Crystal record: KRbCdFCl3 (Imm2)

KRbCdFCl3 was modelled from Rb2CdFCl3 (Immm) by replacing 50% of the Rb by K in an ordered pattern.

Our DFT code relaxed the cell in r2SCAN, with our DFT code's soft PAW datasets, plane waves to 500 eV, Gaussian smearing of 0.02 eV. A copy was also relaxed with the hybrid HSE06 (our DFT code), PBEsol (our DFT code) and the machine-learned potential SevenNet-l3i5.

Computing times, on virtual CPUs of a shared AMD EPYC server
Method | k-points | One run
r2SCAN (our DFT code) | 6×6×6 | 68 s on 1 CPU
PBEsol (our DFT code) | 6×6×6 | 44 s on 1 CPU
OFR2 (VASP) | 6×6×6 | not given
r2SCAN+D3(BJ) (our DFT code) | 6×6×6 | 56 s on 1 CPU
DD-r2SCANH (our DFT code) | 3×3×3 | 2.2 min on 1 CPU
HSE06 (our DFT code) | 4×4×4 | 2.2 min on 2 CPUs
SevenNet-l3i5 | n/a | under 1 s on 1 CPU
One run is the wall time to compute the 7-atom cell from scratch, at fixed geometry with those k-points, plus any analysis of its bands, orbitals and charges, which differs between methods. One run of DD-r2SCANH (our DFT code) leaves out the run for its permittivity. Semilocal runs correct the energies, forces and stresses of HSE06 (our DFT code) for a coarse k-mesh, and a single run's time leaves them out.

A machine-learned potential finds that this structure, once disturbed, distorts and gains at least 7 meV per atom. The HSE06 k-mesh is coarse, which can put its gap about 0.05 eV off.

The crystal is orthorhombic (Imm2). Its primitive cell in POSCAR format:
KRbCdFCl3
1.0
-4.4105 0 0
0 5.1821 0
2.2053 -2.5911 -8.1981
F Cl K Rb Cd
1 3 1 1 1
Direct
0.4946 0.9946 0.9892
0.0061 0.5061 0.0123
0.8373 0.8373 0.6747
0.1597 0.1597 0.3194
0.6452 0.6452 0.2904
0.358 0.358 0.716
0.999 0.999 0.9979

Rb has 7 Cl at 3.25 to 3.42 Å; K has 7 Cl at 3.15 to 3.41 Å; Cd has 4 Cl at 2.59 to 2.65 and 2 F at 2.21 Å.

At 0 K, r2SCAN finds a vibration that is very soft or unstable.

Property | r2SCAN | HSE06 | PBEsol | SevenNet-l3i5
Band gap (eV) | 4.20 | 4.94 | 3.44 | n/a
Formation energy (eV/atom) | −2.115 | −1.962 | −1.866 | −1.878
Volume per atom (Å³) | 26.77 | 27.34 | 26.25 | 28.24
Harmonic-mean electron mass (m_e) | 0.479 | 0.457 | 0.460 | n/a
Harmonic-mean hole mass (m_e) | n/a | n/a | 1.06 | n/a
Mean electronic permittivity | 2.56 | n/a | 2.77 | n/a

In r2SCAN the gap is indirect; the valence edge is mainly Cl p. The hybrid DD-r2SCANH in our DFT code disagrees on the band gap, giving 7.23 eV.